Relaxed structures: AgCuAl2

Biaxial strain was applied to AgCuAl2 in the (0001) plane. Positive strain is tensile. Indices refer to the conventional cell of the ordered crystal (P-6m2). The atoms and the rest of the lattice relaxed, so that the only stress is the imposed one.

AgCuAl2 (P-6m2), -0.5% biaxial strain in the (0001) plane, relaxed in PBEsol:
{"group": "P-6m2", "cell": {"a": 2.835, "c": 8.413}, "sites": [["Ag", "1f", "2/3", "1/3", 0.5], ["Al", "2g", 0, 0, 0.2327], ["Cu", "1e", "2/3", "1/3", 0]]}

AgCuAl2 (P-6m2), -1% biaxial strain in the (0001) plane, relaxed in PBEsol:
{"group": "P-6m2", "cell": {"a": 2.821, "c": 8.438}, "sites": [["Ag", "1f", "2/3", "1/3", 0.5], ["Al", "2g", 0, 0, 0.2328], ["Cu", "1e", "2/3", "1/3", 0]]}

AgCuAl2 (P-6m2), -1.5% biaxial strain in the (0001) plane, relaxed in PBEsol:
{"group": "P-6m2", "cell": {"a": 2.807, "c": 8.463}, "sites": [["Ag", "1f", "2/3", "1/3", 0.5], ["Al", "2g", 0, 0, 0.2329], ["Cu", "1e", "2/3", "1/3", 0]]}

AgCuAl2 (P-6m2), -1.5% biaxial strain in the (0001) plane, other dimensions held, relaxed in PBEsol:
{"group": "P-6m2", "cell": {"a": 2.807, "c": 8.388}, "sites": [["Ag", "1f", "2/3", "1/3", 0.5], ["Al", "2g", 0, 0, 0.2329], ["Cu", "1e", "2/3", "1/3", 0]]}
